Relaxed structures: ScGa3Al2N6

One point defect at a time was put into ScGa3Al2N6: N vacancy (site 1 of 6); Ga vacancy (site 3 of 3). The perfect cell has 36 atoms. Its lattice was held, and the atoms relaxed.

ScGa3Al2N6 (Cm), relaxed in PBE (VASP):
{"group": "Cm", "cell": {"a": 11.8, "b": 3.235, "c": 7.682, "beta": 104.32}, "sites": [["Al", "2a", 0.1133, 0.5, 0.7279], ["Al", "2a", 0.3913, 0.5, 0.7818], ["Ga", "2a", 0.0576, 0.5, 0.1045], ["Ga", "2a", 0.2194, 0, 0.4462], ["Ga", "2a", 0.2764, 0, 0.0483], ["N", "2a", 0.022, 0, 0.6719], ["N", "2a", 0.0728, 0, 0.2558], ["N", "2a", 0.1829, 0.5, 0.9762], ["N", "2a", 0.2401, 0.5, 0.6048], ["N", "2a", 0.3382, 0, 0.3081], ["N", "2a", 0.4045, 0, 0.9213], ["Sc", "2a", 0.4415, 0.5, 0.3933]]}

A neutral N vacancy (site 1 of 6) in ScGa3Al2N6 (Cm), 36-atom cell, spin-polarized, relaxed in PBE (VASP):
35
Lattice="-5.8998 -4.8527 -0.0012 5.8998 -4.8527 0.0012 -1.9016 0 7.4427" pbc="T T T"
Ga -2.721 -4.853 0.35
Ga 3.168 -6.469 0.353
Ga 3.168 -3.237 0.353
Ga 0.496 -8.084 0.795
Ga 0.477 -4.853 0.781
Ga 0.496 -1.621 0.795
N 0.388 -6.463 1.896
N -5.535 -4.853 1.905
N 0.388 -3.242 1.896
N -2.496 -8.086 2.277
N -2.489 -4.853 2.281
N -2.496 -1.62 2.277
Sc -1.431 -6.472 2.909
Sc 4.438 -4.853 2.934
Sc -1.431 -3.233 2.909
Ga -4.158 -4.853 3.313
Ga 1.745 -6.399 3.388
Ga 1.745 -3.307 3.388
N -4.222 -6.457 4.498
N -4.222 -3.249 4.498
N -1.044 -6.492 4.996
N -6.885 -4.853 5.003
N -1.044 -3.214 4.996
Al -0.029 -8.084 5.413
Al -0.206 -4.853 5.436
Al -0.029 -1.622 5.413
Al -2.797 -6.483 5.808
Al -2.797 -3.222 5.808
Al 3.234 -4.853 5.866
N -2.865 -4.853 6.841
N -2.878 -8.095 6.853
N -2.878 -1.61 6.853
N 0.316 -4.853 7.221
N -5.593 -6.47 7.26
N -5.593 -3.235 7.26

A neutral Ga vacancy (site 3 of 3) in ScGa3Al2N6 (Cm), 36-atom cell, spin-polarized, relaxed in PBE (VASP):
35
Lattice="-5.8998 -4.8527 -0.0012 5.8998 -4.8527 0.0012 -1.9016 0 7.4427" pbc="T T T"
Ga 3.163 -6.492 0.388
Ga -2.749 -4.853 0.369
Ga 3.163 -3.214 0.388
Ga 0.489 -8.083 0.759
Ga 0.489 -1.622 0.759
N -5.522 -4.853 1.891
N 0.368 -6.661 2.031
N 0.368 -3.044 2.031
N -2.49 -8.092 2.303
N -2.519 -4.853 2.285
N -2.49 -1.614 2.303
Sc -1.447 -6.457 2.924
Sc 4.481 -4.853 2.927
Sc -1.447 -3.248 2.924
Ga 1.756 -6.467 3.327
Ga -4.169 -4.853 3.321
Ga 1.756 -3.238 3.327
N -4.213 -6.466 4.506
N 1.681 -4.853 4.498
N -4.213 -3.24 4.506
N -1.022 -6.471 5.006
N -6.921 -4.853 5.004
N -1.022 -3.234 5.006
Al -0.044 -8.087 5.412
Al -0.073 -4.853 5.399
Al -0.044 -1.618 5.412
Al -2.759 -6.496 5.809
Al 3.117 -4.853 5.828
Al -2.759 -3.21 5.809
N -3.058 -4.853 6.689
N -2.874 -8.087 6.861
N -2.874 -1.618 6.861
N 0.508 -4.853 7.169
N -5.602 -6.474 7.259
N -5.602 -3.231 7.259
